Relaxed structures: Sr2CoB2O6

Biaxial strain was applied to Sr2CoB2O6 in the (001) plane. Positive strain is tensile. The atoms and the rest of the lattice relaxed, so that the only stress is the imposed one.

Sr2CoB2O6 (C2/m), spin-polarized, relaxed in PBEsol (VASP):
{"group": "C2/m", "cell": {"a": 8.944, "b": 5.133, "c": 6.092, "beta": 118.37}, "sites": [["B", "4i", 0.0613, 0.5, 0.7613], ["Co", "2a", 0, 0, 0], ["O", "4i", 0.234, 0.5, 0.8431], ["O", "8j", 0.0279, 0.2673, 0.2773], ["Sr", "4i", 0.2087, 0, 0.687]]}

Sr2CoB2O6 (C2/m), -1.5% biaxial strain in the (001) plane, spin-polarized, relaxed in PBEsol (VASP):
{"group": "C2/m", "cell": {"a": 8.81, "b": 5.056, "c": 6.136, "beta": 117.58}, "sites": [["B", "4i", 0.0613, 0.5, 0.7623], ["Co", "2a", 0, 0, 0], ["O", "4i", 0.2359, 0.5, 0.8478], ["O", "8j", 0.0291, 0.2648, 0.2794], ["Sr", "4i", 0.2082, 0, 0.6872]]}

Sr2CoB2O6 (C2/m), +3% biaxial strain in the (001) plane, spin-polarized, relaxed in PBEsol (VASP):
{"group": "C2/m", "cell": {"a": 9.213, "b": 5.287, "c": 5.937, "beta": 118.69}, "sites": [["B", "4i", 0.0581, 0.5, 0.7619], ["Co", "2a", 0, 0, 0], ["O", "4i", 0.224, 0.5, 0.834], ["O", "8j", 0.0288, 0.2722, 0.2707], ["Sr", "4i", 0.2091, 0, 0.685]]}

Sr2CoB2O6 (C2/m), +3% biaxial strain in the (001) plane, other dimensions held, spin-polarized, relaxed in PBEsol (VASP):
{"group": "C2/m", "cell": {"a": 9.212, "b": 5.287, "c": 6.133, "beta": 119.08}, "sites": [["B", "4i", 0.0589, 0.5, 0.7647], ["Co", "2a", 0, 0, 0], ["O", "4i", 0.2263, 0.5, 0.8402], ["O", "8j", 0.0284, 0.2718, 0.2697], ["Sr", "4i", 0.2088, 0, 0.6896]]}
